Crystal record: Ba7Bi3N2 (I4/mmm)

This crystal was modelled from Ba7Bi3O2 (I4/mmm) by replacing O by N.

We optimised the atoms and lattice with plane-wave r2SCAN in VASP, keeping the symmetry. For comparison we relaxed it with PBEsol (VASP) and the machine-learned potential SevenNet-l3i5.

Computing times, on virtual CPUs of a shared Intel Xeon server
Method | k-points | One run
r2SCAN (VASP) | 6×6×6 | 4.4 min on 12 CPUs
PBEsol (VASP) | 6×6×6 | 3.4 min on 8 CPUs
SevenNet-l3i5 | n/a | under 1 s on 1 CPU
One run is the wall time to compute the 12-atom cell from scratch, at fixed geometry with those k-points, plus any analysis of its bands, orbitals and charges, which differs between methods.

The density of states is a broadened average over interpolated bands, and can be 20% or more from the value at the Fermi level itself.

Property | Method and value
Formation energy (eV/atom) | r2SCAN gives −1.015, PBEsol gives −0.864, SevenNet-l3i5 gives −0.809
Volume per atom (Å³) | r2SCAN gives 36.30, PBEsol gives 34.76, SevenNet-l3i5 gives 38.41
Density of states within 0.4 eV of E_F (states/eV per atom) | r2SCAN gives 0.64, PBEsol gives 0.60

It has no band gap in r2SCAN, and the states at the Fermi level are mainly N p and Bi p.

At 0 K, SevenNet-l3i5 finds it unstable, with imaginary vibration at the zone centre (down to 114i cm⁻¹).

The crystal is tetragonal (I4/mmm). Its primitive cell in fractional coordinates:
a, b, c = 5.422, 5.422, 15.309 Å; α, β, γ = 100.2°, 79.8°, 90°
N 0.0955 0.9045 0.8089
N 0.9045 0.0955 0.1911
Ba 0 0 0
Ba 0.1985 0.8015 0.6031
Ba 0.8015 0.1985 0.3969
Ba 0.5968 0.9032 0.8064
Ba 0.4032 0.0968 0.1936
Ba 0.0968 0.4032 0.8064
Ba 0.9032 0.5968 0.1936
Bi 0.5 0.5 0
Bi 0.3199 0.6801 0.3601
Bi 0.6801 0.3199 0.6399